Y4O4IBr3 (I4mm)

This crystal was derived from NpOI (P4/nmm) by replacing 75% of the I by Br in an ordered pattern, then replacing Np by Y.

How was it computed?
We optimised the atoms and lattice with plane-wave rev-vdW-DF2 in VASP, keeping the symmetry. We then ran MVS (VASP) on the result.

Computing times, on virtual CPUs of a shared AMD EPYC server
Method | k-points | One run
rev-vdW-DF2 (VASP) | 6×6×6 | 2.2 min on 12 CPUs
MVS (VASP) | 6×6×6 | 3.9 min on 4 CPUs
One run is the wall time to compute the 12-atom cell from scratch, at fixed geometry with those k-points, plus any analysis of its bands, orbitals and charges, which differs between methods.

Spin-orbit coupling is left out of the properties listed below, though the crystal holds I. The formation energy's elemental references include the Br2 molecule and the I2 molecule. MVS is the meta-GGA “made very simple”, a forerunner of SCAN.

What does the calculation predict?
Property | rev-vdW-DF2 | MVS
Band gap (eV) | 4.09 | 5.15
Formation energy (eV/atom) | −3.178 | n/a
Volume per atom (Å³) | 21.32 | n/a

In rev-vdW-DF2 the gap is direct; the valence edge is mainly Br p, I p and O p; the conduction edge is mainly Y d and Y s.

Where are the atoms?
The crystal is tetragonal (I4mm). Its primitive cell in extended XYZ format, in Å:
12
Lattice="-3.8521 3.8521 0 -3.8521 -3.8521 0 3.8521 0 8.62" pbc="T T T"
O -3.852 -0.004 8.598
O 0 0.004 8.598
O -1.922 1.926 8.598
O -1.93 -1.926 8.598
Br 1.926 0 5.837
Br -1.926 0 5.837
Br -3.852 -1.926 2.745
I -3.852 1.926 3.004
Y -5.778 0 1.099
Y -1.926 0 1.099
Y 0 1.926 7.468
Y 0 -1.926 7.479